Tetragonal Mg2AuAg from first principles

Mg2AuAg was modelled from Mg2AuAg (Fm-3m) by relaxing it anew from a structure of space group I-4m2.

Method
Our DFT code relaxed the cell in r2SCAN, with our DFT code's soft PAW datasets, plane waves to 500 eV, Gaussian smearing of 0.1 eV. A copy was also relaxed with PBEsol (our DFT code).

Computing times, on virtual CPUs of a shared Intel Xeon server
Method | k-points | One run
r2SCAN (our DFT code) | 10×10×10 | 1.9 min on 1 CPU
PBEsol (our DFT code) | 10×10×10 | 66 s on 1 CPU
OFR2 (VASP) | 10×10×10 | not given
LAK (VASP) | 10×10×10 | not given
HSE06 (our DFT code) | 8×8×8 | 1.8 min on 4 CPUs
One run is the wall time to compute the 4-atom cell from scratch, at fixed geometry with those k-points, plus any analysis of its bands, orbitals and charges, which differs between methods.

The plasma energy is the unscreened one, from the bands' slopes on the Fermi surface, which was sampled on a fine grid of its own, and not on the k-mesh. It is not the plasmon's energy, which is shifted by transitions between bands. Among metals that have been measured, Drude fits to optical data mostly come within 10% of such values for simple and noble metals. They are up to about 40% lower for transition metals and their compounds, and lower still for strongly correlated ones. The mean over directions is a root mean square. Spin-orbit coupling can matter with Au: in tests on metals with 5d elements, it lowered the plasma energy by 5% typically and 17% at most. The resistivity is only the part that phonons cause in a perfect, ordered crystal, by the Boltzmann equation with harmonic phonons and no thermal expansion. In tests, half of 74 compounds measured 1.1 to 2 times r2SCAN's value, or 1.2 to 2.1 times PBEsol's, in part from their defects. A quarter measured more, carbides often several times as much, and a few about a third less than was computed. Spin-orbit coupling is left out, and can matter with Au: in tests with Ta, W, Re, Ir and Pt, leaving it out put the resistivity 4 to 36% low. The mean over directions is the inverse of the mean conductivity, and is near a polycrystal's value.

Structure
The crystal is tetragonal (I-4m2). Its primitive cell in extended XYZ format, in Å:
4
Lattice="0 -3.993 0 -3.993 0 0 1.9965 -1.9965 -4.4189" pbc="T T T"
Mg 0 0 0
Mg 0 -1.996 -2.209
Ag -1.996 -1.996 0
Au -1.996 -3.993 -2.209

Properties
Method | Formation energy (eV/atom) | Volume per atom (Å³) | Resistivity from phonons at 300 K (mean over directions), in μΩ cm | Drude plasma energy (mean over directions), in eV
r2SCAN | −0.378 | 17.61 | 5.66 | 6.55
PBEsol | −0.399 | 17.33 | 5.21 | 6.49

It has no band gap in r2SCAN. It has none in HSE06 either. The force field EAM has no result, as it relaxes the crystal to another structure.

Stability
At 0 K, r2SCAN finds no imaginary vibration in a supercell of 256 atoms. In r2SCAN another structure, of space group Fm-3m, lies 57 meV/atom lower.